Relaxed structures: LaPdBi2

In LaPdBi2, every Pd atom was replaced by Li, Cu or Ag. Each began in the structure of LaPdBi2, and the atoms and the lattice relaxed within its symmetry.

LaPdBi2 (P4/nmm), relaxed in N12 (VASP):
{"group": "P4/nmm", "origin": 2, "cell": {"a": 4.679, "c": 9.689}, "sites": [["Bi", "2b", 0.25, 0.75, 0.5], ["Bi", "2c", 0.25, 0.25, 0.1653], ["La", "2c", 0.25, 0.25, 0.7701], ["Pd", "2a", 0.25, 0.75, 0]]}

LaLiBi2 (P4/nmm), relaxed in r2SCAN+SOC (our DFT code):
{"group": "P4/nmm", "origin": 2, "cell": {"a": 4.541, "c": 11.124}, "sites": [["Bi", "2b", 0.25, 0.75, 0.5], ["Bi", "2c", 0.25, 0.25, 0.1598], ["La", "2c", 0.25, 0.25, 0.7388], ["Li", "2a", 0.25, 0.75, 0]]}

LaLiBi2 (P4/nmm), relaxed in HSE06 (our DFT code):
{"group": "P4/nmm", "origin": 2, "cell": {"a": 4.548, "c": 10.853}, "sites": [["Bi", "2b", 0.25, 0.75, 0.5], ["Bi", "2c", 0.25, 0.25, 0.1584], ["La", "2c", 0.25, 0.25, 0.7435], ["Li", "2a", 0.25, 0.75, 0]]}

LaCuBi2 (P4/nmm), relaxed in PBEsol (our DFT code):
{"group": "P4/nmm", "origin": 2, "cell": {"a": 4.566, "c": 9.854}, "sites": [["Bi", "2b", 0.25, 0.75, 0.5], ["Bi", "2c", 0.25, 0.25, 0.1547], ["Cu", "2a", 0.25, 0.75, 0], ["La", "2c", 0.25, 0.25, 0.7647]]}

LaCuBi2 (P4/nmm), relaxed in r2SCAN+SOC (our DFT code):
{"group": "P4/nmm", "origin": 2, "cell": {"a": 4.606, "c": 10.119}, "sites": [["Bi", "2b", 0.25, 0.75, 0.5], ["Bi", "2c", 0.25, 0.25, 0.1499], ["Cu", "2a", 0.25, 0.75, 0], ["La", "2c", 0.25, 0.25, 0.7612]]}

LaCuBi2 (P4/nmm), relaxed in HSE06 (our DFT code):
{"group": "P4/nmm", "origin": 2, "cell": {"a": 4.578, "c": 10.182}, "sites": [["Bi", "2b", 0.25, 0.75, 0.5], ["Bi", "2c", 0.25, 0.25, 0.1533], ["Cu", "2a", 0.25, 0.75, 0], ["La", "2c", 0.25, 0.25, 0.7586]]}

LaAgBi2 (P4/nmm), relaxed in PBEsol (our DFT code):
{"group": "P4/nmm", "origin": 2, "cell": {"a": 4.576, "c": 10.382}, "sites": [["Ag", "2a", 0.25, 0.75, 0], ["Bi", "2b", 0.25, 0.75, 0.5], ["Bi", "2c", 0.25, 0.25, 0.1782], ["La", "2c", 0.25, 0.25, 0.7515]]}

LaAgBi2 (P4/nmm), relaxed in N12 (VASP) (doubtful: it relaxed to a cell whose proportions differ from the given one's by over 8%):
{"group": "P4/nmm", "origin": 2, "cell": {"a": 4.625, "c": 10.265}, "sites": [["Ag", "2a", 0.25, 0.75, 0], ["Bi", "2b", 0.25, 0.75, 0.5], ["Bi", "2c", 0.25, 0.25, 0.1835], ["La", "2c", 0.25, 0.25, 0.7545]]}

LaAgBi2 (P4/nmm), relaxed in r2SCAN+SOC (our DFT code):
{"group": "P4/nmm", "origin": 2, "cell": {"a": 4.595, "c": 10.826}, "sites": [["Ag", "2a", 0.25, 0.75, 0], ["Bi", "2b", 0.25, 0.75, 0.5], ["Bi", "2c", 0.25, 0.25, 0.1749], ["La", "2c", 0.25, 0.25, 0.7446]]}

LaAgBi2 (P4/nmm), relaxed in HSE06 (our DFT code):
{"group": "P4/nmm", "origin": 2, "cell": {"a": 4.592, "c": 10.738}, "sites": [["Ag", "2a", 0.25, 0.75, 0], ["Bi", "2b", 0.25, 0.75, 0.5], ["Bi", "2c", 0.25, 0.25, 0.1768], ["La", "2c", 0.25, 0.25, 0.7457]]}

LaLiBi2 (P4/nmm), held on the lattice of LaPdBi2, relaxed in r2SCAN (our DFT code):
{"group": "P4/nmm", "origin": 2, "cell": {"a": 4.698, "c": 10.01}, "sites": [["Bi", "2b", 0.25, 0.75, 0.5], ["Bi", "2c", 0.25, 0.25, 0.1533], ["La", "2c", 0.25, 0.25, 0.7523], ["Li", "2a", 0.25, 0.75, 0]]}

LaLiBi2 (P4/nmm), held on the lattice of LaPdBi2, relaxed in PBEsol (our DFT code):
{"group": "P4/nmm", "origin": 2, "cell": {"a": 4.651, "c": 9.749}, "sites": [["Bi", "2b", 0.25, 0.75, 0.5], ["Bi", "2c", 0.25, 0.25, 0.1584], ["La", "2c", 0.25, 0.25, 0.7541], ["Li", "2a", 0.25, 0.75, 0]]}

LaLiBi2 (P4/nmm), held on the lattice of LaPdBi2, relaxed in r2SCAN+SOC (our DFT code):
{"group": "P4/nmm", "origin": 2, "cell": {"a": 4.709, "c": 9.922}, "sites": [["Bi", "2b", 0.25, 0.75, 0.5], ["Bi", "2c", 0.25, 0.25, 0.1528], ["La", "2c", 0.25, 0.25, 0.7512], ["Li", "2a", 0.25, 0.75, 0]]}

LaLiBi2 (P4/nmm), held on the lattice of LaPdBi2, relaxed in HSE06 (our DFT code):
{"group": "P4/nmm", "origin": 2, "cell": {"a": 4.689, "c": 9.919}, "sites": [["Bi", "2b", 0.25, 0.75, 0.5], ["Bi", "2c", 0.25, 0.25, 0.155], ["La", "2c", 0.25, 0.25, 0.7529], ["Li", "2a", 0.25, 0.75, 0]]}
